Crystal record: Rb2Fe2O3F2 (C2/m)

The starting structure is that of K2Al2O3F2 (C2/m), with Al replaced by Fe, and K replaced by Rb.

Method
VASP relaxed the atoms and the lattice in PBE+U, with PBE PAW potentials (O, F, Fe_pv, Rb_sv), a 520 eV cutoff, Gaussian smearing of 0.05 eV, U = 5.3 eV on Fe d and 3×3×4 k-points along the computed cell's own vectors. r2SCAN was run once at that geometry, with no U, from the same starting spins. The spins are collinear and spin–orbit coupling is left out, so no moment has an orbital part. An atom's moment is the part within a sphere round it, so the atoms' moments needn't add up to the cell's. In a test, such moments on V to Ni lay typically 0.2 to 0.4 μB from measured ordered moments. In a test, a search of spin orders like the one below ended with antiparallel spins for three in four known antiferromagnets, and with parallel ones for seven in eight ferromagnets.

Computing times, on virtual CPUs of a shared server
Method | k-points | Work | Runs | Total CPU time
PBE+U (VASP) | 3×3×4 | 1 cell of 18 atoms, relaxed | 7 | 4.3 h
r2SCAN (VASP) | 3×3×4 | 1 cell of 18 atoms, fixed geometry | 1 | 1.9 h
A total includes any relaxation, mostly from another method's geometry, and further runs for band edges, spin states, other properties or references, whose cells and meshes can differ.

The PBE+U formation energy is against the pure elements, each relaxed by the same method but with no U on Fe. It includes the fitted corrections of Wang et al. (2021) that the Materials Project uses: −0.687 eV for each O, −0.462 eV for each F and −2.256 eV for each Fe. In a test on known compounds, such values lay typically 0.05 eV per atom from measured enthalpies, and over 0.18 in one case of ten. It doesn't show whether the crystal is stable against other compounds.

Structure
The crystal is monoclinic (C2/m). Its 18-atom cell in JSON:
{"lattice_angstrom": [[5.9845, -4.4007, -0.0297], [5.9845, 4.4007, -0.0297], [-0.175, 0.0, 6.6464]], "species": ["O", "O", "O", "O", "O", "O", "F", "F", "F", "F", "Fe", "Fe", "Fe", "Fe", "Rb", "Rb", "Rb", "Rb"], "fractional": [[0.5, 0.0, 0.0], [0.875, 0.875, 0.7622], [0.2624, 0.7376, 0.0], [0.0, 0.5, 0.0], [0.7376, 0.2624, 0.0], [0.125, 0.125, 0.2378], [0.4525, 0.8108, 0.3895], [0.1892, 0.5475, 0.6105], [0.8108, 0.4525, 0.3895], [0.5475, 0.1892, 0.6105], [0.3275, 0.9246, 0.1463], [0.0754, 0.6725, 0.8537], [0.9246, 0.3275, 0.1463], [0.6725, 0.0754, 0.8537], [0.8357, 0.8357, 0.3387], [0.5961, 0.5961, 0.7385], [0.4039, 0.4039, 0.2615], [0.1643, 0.1643, 0.6613]]}

Spin moments in μB, in the same order of atoms:
PBE+U: 0.00 −0.27 0.00 0.00 0.00 0.27 0.09 −0.09 0.09 −0.09 4.18 −4.18 4.18 −4.18 0.00 0.00 0.00 0.00
r2SCAN: 0.00 −0.35 0.00 0.00 0.00 0.35 0.11 −0.11 0.11 −0.11 3.93 −3.93 3.93 −3.93 0.00 0.00 0.00 0.00

Results
Net spin moment of the 18-atom cell: PBE+U gives 0.00 μB, r2SCAN gives 0.00 μB
Formation energy: PBE+U gives −2.177 eV/atom
Volume: PBE+U gives 19.45 Å³ per atom

In PBE+U the state given has antiparallel spins that cancel, and a gap at the computed k-points. Its spins started with sizes of 5 μB on Fe. The crystal was first relaxed from a start with parallel spins, and two other patterns of signs were then tried at that geometry. The lower lay 173 meV per atom of Fe below the first state, so it was relaxed in its turn and is the one given. The first had parallel spins, with a net moment of 20.00 μB for this cell. An order that wasn't tried may lie lower. The relaxation kept the symmetry of the atoms and their starting spins. Any distortions of under 0.02 Å were then averaged out.